Crystal record: CsRbLi2SnO4 (P-1)

This crystal was derived from Rb2Li2SiO4 (P-1) by replacing 50% of the Rb by Cs in an ordered pattern, then replacing Si by Sn.

How was it computed?
Structure relaxed by r2SCAN in the program VASP. Also run on that structure: the hybrid HSE06 (VASP). Relaxed separately: PBEsol (VASP).

Computing times, on virtual CPUs of a shared Intel Xeon server
Method | k-points | One run
r2SCAN (VASP) | 4×4×3 | 7.5 min on 4 CPUs
PBEsol (VASP) | 4×4×3 | 5.5 min on 2 CPUs
mBJ (VASP) | 4×4×3 | 11 min on 2 CPUs
TASK (VASP) | 4×4×3 | 43 min on 2 CPUs
M08-SO (VASP) | 2×2×2 | 4.5 min on 12 CPUs
HSE06 (VASP) | 2×2×2 | 3.3 min on 12 CPUs
One run is the wall time to compute the 18-atom cell from scratch, at fixed geometry with those k-points, plus any analysis of its bands, orbitals and charges, which differs between methods.

What does the calculation predict?
Property | r2SCAN | HSE06 | PBEsol
Band gap (eV) | 3.44 | 4.45 | 2.75
Formation energy (eV/atom) | −1.865 | n/a | −1.741
Volume per atom (Å³) | 17.08 | n/a | 16.84
Harmonic-mean electron mass (m_e) | 0.458 | n/a | 0.428

In r2SCAN the gap is nearly direct; the valence edge is mainly O p; the conduction edge is mainly O p, Sn s and O s. M08-SO typically makes a semiconductor's gap 1.7 eV too wide. The hybrid M08-SO in the program VASP disagrees on the band gap, giving 6.94 eV. mBJ in the program VASP disagrees on the harmonic-mean electron mass, giving 0.613 m_e.

What is known of its stability?
At 0 K, the machine-learned potential MACE-MPA-0+D3(BJ) finds no imaginary vibration in a supercell of 72 atoms.

Where are the atoms?
The crystal is triclinic, P-1 (No. 2), with a = 5.898 Å, b = 5.916 Å, c = 9.281 Å, α = 82.5°, β = 73.5°, γ = 84.8°. Its sites are Li 2i (0.189, 0.583, 0.424), 2i (0.425, 0.178, 0.438); O 2i (0.123, 0.361, 0.604), 2i (0.225, 0.202, 0.934), 2i (0.612, 0.137, 0.589), 2i (0.463, 0.416, 0.279); Sn 2i (0.356, 0.318, 0.724); Cs 2i (0.039, 0.148, 0.274); Rb 2i (0.286, 0.723, 0.013).